Crystal record: Y2AsTe2S (P-3m1)

Y2AsTe2S was modelled from Bi2SbTe2S (P-3m1; itself made from BiTe by substitution) by replacing Bi by Y, then replacing Sb by As.

r2SCAN: meta-GGA DFT (VASP), gave the structure
PBE: plane-wave DFT (VASP), relaxed for itself
SevenNet-0: machine-learned potential, relaxed for itself
LDA: all-electron DFT (FLEUR), at the r2SCAN geometry

Computing times, on virtual CPUs of a shared server
Method | k-points | One run
r2SCAN (VASP) | 12×12×3 | not given
r2SCAN (GPAW) | 12×12×3 | 3.1 min on 8 CPUs
PBE (VASP) | 12×12×3 | not given
LDA (FLEUR) | 12×12×3 | not given
SevenNet-0 | n/a | under 1 s on 1 CPU
One run is the wall time to compute the 6-atom cell from scratch, at fixed geometry with those k-points, plus any analysis of its bands, orbitals and charges, which differs between methods.

A machine-learned potential finds that this structure, once disturbed, distorts and gains at least 224 meV per atom. The density of states is a broadened average over interpolated bands, and can be 20% or more from the value at the Fermi level itself. The formation energy's elemental references include the S8 molecule.

The crystal is trigonal (P-3m1). Its primitive cell in POSCAR format:
Y2AsTe2S
1.0
3.9627 0 0
-1.9814 3.4318 0
0 0 11.2911
S As Te Y
1 1 2 2
Direct
0 0 0
0 0 0.5
0.6667 0.3333 0.677
0.3333 0.6667 0.323
0.3333 0.6667 0.8671
0.6667 0.3333 0.1329

Property | Method and value
Formation energy (eV/atom) | r2SCAN gives −1.053, PBE gives −0.930, SevenNet-0 gives −1.136
Volume per atom (Å³) | r2SCAN gives 25.59, PBE gives 25.60, SevenNet-0 gives 26.25
Bulk modulus (GPa) | SevenNet-0 gives 75
Density of states at E_F (states/eV per atom) | r2SCAN gives 0.80, PBE gives 0.81, LDA gives 0.87

It has no band gap in r2SCAN, and the states at the Fermi level are mainly Y d and As p.

At 0 K, SevenNet-0 finds it unstable, with imaginary vibration in a supercell of 24 atoms (down to 33i cm⁻¹).